TaV3Si3Ge (Pm)

This crystal was built from TaTi3Si3Ge (Pm; itself made from TiSi by substitution) by replacing Ti by V.

The geometry is from PBEsol (VASP, 500 eV cutoff) under symmetry constraints. Values from the machine-learned potential PET-MAD-S 1.6 follow a separate relaxation.

Computing times, on virtual CPUs of a shared Intel Xeon server
Method | k-points | One run
PBEsol (VASP) | 8×10×5 | 2.3 min on 4 CPUs
rSCAN (VASP) | 8×10×5 | 5.4 min on 4 CPUs
PET-MAD-S 1.6 | n/a | under 1 s on 1 CPU
One run is the wall time to compute the 8-atom cell from scratch, at fixed geometry with those k-points, plus any analysis of its bands, orbitals and charges, which differs between methods.

The cell's proportions changed by 26% as it relaxed. The density of states is a broadened average over interpolated bands, and can be 20% or more from the value at the Fermi level itself.

Property | PBEsol | PET-MAD-S 1.6
Formation energy (eV/atom) | −0.335 | −0.245
Volume per atom (Å³) | 13.88 | 13.88
Bulk modulus (GPa) | n/a | 164
Density of states at E_F (states/eV per atom) | 0.55 | n/a

It has no band gap in PBEsol, and the states at the Fermi level are mainly V d.

At 0 K, PET-MAD-S 1.6 finds no imaginary vibration in a supercell of 64 atoms.

The crystal is monoclinic (Pm). Its primitive cell in extended XYZ format, in Å:
8
Lattice="4.6911 0 0.004 0 -3.0183 0 -0.0043 0 -7.8419" pbc="T T T"
Si 1.85 0 -1.932
Si 1.778 0 -5.908
Si 4.038 -1.509 -1.868
V 2.442 -1.509 -3.916
V 2.41 -1.509 0
V 0.14 0 -0.045
Ge 4.081 -1.509 -5.965
Ta 0.108 0 -3.878